Computed properties of Ag3AuC4N4S4 (P1)

This crystal was derived from AgCNS (C2/c) by replacing 25% of the Ag by Au in an ordered pattern.

How was it computed?
The geometry is from r2SCAN (VASP, 520 eV cutoff). Values from PBEsol (VASP) follow a separate relaxation.

Computing times, on virtual CPUs of a shared Intel Xeon server
Method | k-points | One run
r2SCAN (VASP) | 4×4×3 | not given
r2SCAN (GPAW) | 4×4×3 | 60 min on 8 CPUs
PBEsol (VASP) | 4×4×3 | not given
One run is the wall time to compute the 16-atom cell from scratch, at fixed geometry with those k-points, plus any analysis of its bands, orbitals and charges, which differs between methods.

The formation energy's elemental references include diamond-cubic C and the S8 molecule.

What does the calculation predict?
Band gap (eV): r2SCAN gives 2.76, PBEsol gives 2.17
Formation energy (eV/atom): r2SCAN gives 0.180, PBEsol gives 0.271
Volume per atom (Å³): r2SCAN gives 18.39, PBEsol gives 17.78
Harmonic-mean electron mass (m_e): r2SCAN gives 0.608, PBEsol gives 0.614

In r2SCAN the gap is indirect; the valence edge is mainly Ag d and S p. The hybrid HSE06 in the program VASP has no result, as it relaxes the crystal to another structure. The machine-learned potential SevenNet-l3i5 has no result, as it relaxes the crystal to another structure.

What is known of its stability?
In r2SCAN it is unstable against its elements.

Where are the atoms?
The crystal is triclinic (P1). Its primitive cell in fractional coordinates:
a, b, c = 5.967, 6.036, 8.221 Å; α, β, γ = 93.91°, 94.81°, 87.98°
C 0.7503 0.5299 0.6179
C 0.2432 0.4712 0.3748
C 0.4849 0.2489 0.8773
C 0.524 0.7512 0.1218
N 0.7611 0.3519 0.5523
N 0.234 0.6438 0.4477
N 0.6604 0.2394 0.9522
N 0.3456 0.7614 0.0511
S 0.2404 0.271 0.7745
S 0.7741 0.7279 0.2175
S 0.7274 0.78 0.7066
S 0.264 0.2262 0.2746
Au 0.9433 0.2365 0.1016
Ag 0.0291 0.7754 0.9192
Ag 0.7734 0.0559 0.4021
Ag 0.2448 0.9293 0.6088